Relaxed structures: DyNbS4

Hydrostatic pressure was applied to DyNbS4. The atoms and the lattice relaxed at each pressure.

DyNbS4 (I-4m2), spin-polarized, unstable to distortion according to a learned potential, relaxed in PBEsol (VASP):
{"group": "I-4m2", "cell": {"a": 5.009, "c": 11.182}, "sites": [["Dy", "2a", 0, 0, 0], ["Nb", "2c", 0, 0.5, 0.25], ["S", "4e", 0, 0, 0.2437], ["S", "4f", 0, 0.5, 0.0359]]}

DyNbS4 (I-4m2), at 1 GPa, spin-polarized, relaxed in PBEsol (VASP):
{"group": "I-4m2", "cell": {"a": 5.002, "c": 10.983}, "sites": [["Dy", "2a", 0, 0, 0], ["Nb", "2c", 0, 0.5, 0.25], ["S", "4e", 0, 0, 0.2451], ["S", "4f", 0, 0.5, 0.0326]]}

DyNbS4 (I-4m2), at 2 GPa, spin-polarized, relaxed in PBEsol (VASP):
{"group": "I-4m2", "cell": {"a": 4.989, "c": 10.781}, "sites": [["Dy", "2a", 0, 0, 0], ["Nb", "2c", 0, 0.5, 0.25], ["S", "4e", 0, 0, 0.2481], ["S", "4f", 0, 0.5, 0.0285]]}

DyNbS4 (I-4m2), at 3 GPa, spin-polarized, relaxed in PBEsol (VASP):
{"group": "I-4m2", "cell": {"a": 4.977, "c": 10.602}, "sites": [["Dy", "2a", 0, 0, 0], ["Nb", "2c", 0, 0.5, 0.25], ["S", "4e", 0, 0, 0.2507], ["S", "4f", 0, 0.5, 0.0247]]}
